Relaxed structures: BaAu2AlSn

In BaAu2AlSn, one Sn atom in 6 was replaced by Si or Ge. All runs used one cell of 30 atoms, in which the atoms and the lattice relaxed.

BaAu2AlSn (Cmme), relaxed in r2SCAN:
{"group": "Cmme", "cell": {"a": 6.73, "b": 6.796, "c": 10.704}, "sites": [["Al", "4g", 0, 0.25, 0.1039], ["Au", "4a", 0.25, 0, 0], ["Au", "4g", 0, 0.25, 0.3437], ["Ba", "4g", 0, 0.25, 0.7567], ["Sn", "4b", 0.25, 0, 0.5]]}

BaAu2AlSn (Cmme), relaxed in PBEsol:
{"group": "Cmme", "cell": {"a": 6.655, "b": 6.675, "c": 10.684}, "sites": [["Al", "4g", 0, 0.25, 0.1075], ["Au", "4a", 0.25, 0, 0], ["Au", "4g", 0, 0.25, 0.3464], ["Ba", "4g", 0, 0.25, 0.7568], ["Sn", "4b", 0.25, 0, 0.5]]}

BaAu2AlSn (Cmme), relaxed in HSE06:
{"group": "Cmme", "cell": {"a": 6.736, "b": 6.834, "c": 10.669}, "sites": [["Al", "4g", 0, 0.25, 0.1027], ["Au", "4a", 0.25, 0, 0], ["Au", "4g", 0, 0.25, 0.3441], ["Ba", "4g", 0, 0.25, 0.7555], ["Sn", "4b", 0.25, 0, 0.5]]}

Si substituting for Sn in BaAu2AlSn (Cmme), 1 in 6, relaxed in r2SCAN:
{"group": "C222", "cell": {"a": 6.722, "b": 20.294, "c": 10.593}, "sites": [["Al", "4k", 0.25, 0.25, 0.8991], ["Al", "8l", 0.2489, 0.0816, 0.1105], ["Au", "2a", 0, 0, 0], ["Au", "2b", 0, 0.5, 0], ["Au", "4g", 0, 0.164, 0], ["Au", "4g", 0, 0.3364, 0], ["Au", "4k", 0.25, 0.25, 0.6576], ["Au", "8l", 0.2313, 0.0773, 0.3569], ["Ba", "4k", 0.25, 0.25, 0.2434], ["Ba", "8l", 0.2494, 0.4169, 0.7524], ["Si", "2d", 0, 0, 0.5], ["Sn", "2c", 0, 0.5, 0.5], ["Sn", "4h", 0, 0.1675, 0.5], ["Sn", "4h", 0, 0.3342, 0.5]]}

Si substituting for Sn in BaAu2AlSn (Cmme), 1 in 6, relaxed in PBEsol:
{"group": "C222", "cell": {"a": 6.649, "b": 19.98, "c": 10.554}, "sites": [["Al", "4k", 0.25, 0.25, 0.8971], ["Al", "8l", 0.2494, 0.0813, 0.1141], ["Au", "2a", 0, 0, 0], ["Au", "2b", 0, 0.5, 0], ["Au", "4g", 0, 0.1633, 0], ["Au", "4g", 0, 0.3367, 0], ["Au", "4k", 0.25, 0.25, 0.6559], ["Au", "8l", 0.2308, 0.0774, 0.3588], ["Ba", "4k", 0.25, 0.25, 0.2431], ["Ba", "8l", 0.2495, 0.4169, 0.7522], ["Si", "2d", 0, 0, 0.5], ["Sn", "2c", 0, 0.5, 0.5], ["Sn", "4h", 0, 0.1679, 0.5], ["Sn", "4h", 0, 0.3343, 0.5]]}

Si substituting for Sn in BaAu2AlSn (Cmme), 1 in 6, relaxed in HSE06:
{"group": "C222", "cell": {"a": 6.723, "b": 20.264, "c": 10.627}, "sites": [["Al", "4k", 0.25, 0.25, 0.8995], ["Al", "8l", 0.2492, 0.0814, 0.1109], ["Au", "2a", 0, 0, 0], ["Au", "2b", 0, 0.5, 0], ["Au", "4g", 0, 0.1635, 0], ["Au", "4g", 0, 0.3367, 0], ["Au", "4k", 0.25, 0.25, 0.6574], ["Au", "8l", 0.2323, 0.0776, 0.3573], ["Ba", "4k", 0.25, 0.25, 0.2441], ["Ba", "8l", 0.2497, 0.4171, 0.7508], ["Si", "2d", 0, 0, 0.5], ["Sn", "2c", 0, 0.5, 0.5], ["Sn", "4h", 0, 0.1675, 0.5], ["Sn", "4h", 0, 0.3339, 0.5]]}

Ge substituting for Sn in BaAu2AlSn (Cmme), 1 in 6, relaxed in r2SCAN:
{"group": "C222", "cell": {"a": 6.724, "b": 20.332, "c": 10.625}, "sites": [["Al", "4k", 0.25, 0.25, 0.8976], ["Al", "8l", 0.2498, 0.4176, 0.1072], ["Au", "2a", 0, 0, 0], ["Au", "2b", 0, 0.5, 0], ["Au", "4g", 0, 0.1651, 0], ["Au", "4g", 0, 0.335, 0], ["Au", "4k", 0.25, 0.25, 0.6567], ["Au", "8l", 0.2434, 0.0812, 0.3502], ["Ba", "4k", 0.25, 0.25, 0.2428], ["Ba", "8l", 0.2481, 0.0824, 0.7526], ["Ge", "2d", 0, 0, 0.5], ["Sn", "2c", 0, 0.5, 0.5], ["Sn", "4h", 0, 0.1668, 0.5], ["Sn", "4h", 0, 0.3329, 0.5]]}

Ge substituting for Sn in BaAu2AlSn (Cmme), 1 in 6, relaxed in PBEsol:
{"group": "C222", "cell": {"a": 6.653, "b": 19.987, "c": 10.595}, "sites": [["Al", "4k", 0.25, 0.25, 0.8945], ["Al", "8l", 0.2497, 0.4177, 0.1108], ["Au", "2a", 0, 0, 0], ["Au", "2b", 0, 0.5, 0], ["Au", "4g", 0, 0.1649, 0], ["Au", "4g", 0, 0.3351, 0], ["Au", "4k", 0.25, 0.25, 0.6538], ["Au", "8l", 0.2421, 0.0808, 0.3527], ["Ba", "4k", 0.25, 0.25, 0.2433], ["Ba", "8l", 0.2485, 0.0826, 0.7529], ["Ge", "2d", 0, 0, 0.5], ["Sn", "2c", 0, 0.5, 0.5], ["Sn", "4h", 0, 0.1667, 0.5], ["Sn", "4h", 0, 0.3334, 0.5]]}

Ge substituting for Sn in BaAu2AlSn (Cmme), 1 in 6, relaxed in HSE06:
{"group": "C222", "cell": {"a": 6.732, "b": 20.406, "c": 10.611}, "sites": [["Al", "4k", 0.25, 0.25, 0.8982], ["Al", "8l", 0.2499, 0.4175, 0.1063], ["Au", "2a", 0, 0, 0], ["Au", "2b", 0, 0.5, 0], ["Au", "4g", 0, 0.1652, 0], ["Au", "4g", 0, 0.3349, 0], ["Au", "4k", 0.25, 0.25, 0.6561], ["Au", "8l", 0.2438, 0.0813, 0.3503], ["Ba", "4k", 0.25, 0.25, 0.2436], ["Ba", "8l", 0.2481, 0.0824, 0.7514], ["Ge", "2d", 0, 0, 0.5], ["Sn", "2c", 0, 0.5, 0.5], ["Sn", "4h", 0, 0.1669, 0.5], ["Sn", "4h", 0, 0.3327, 0.5]]}
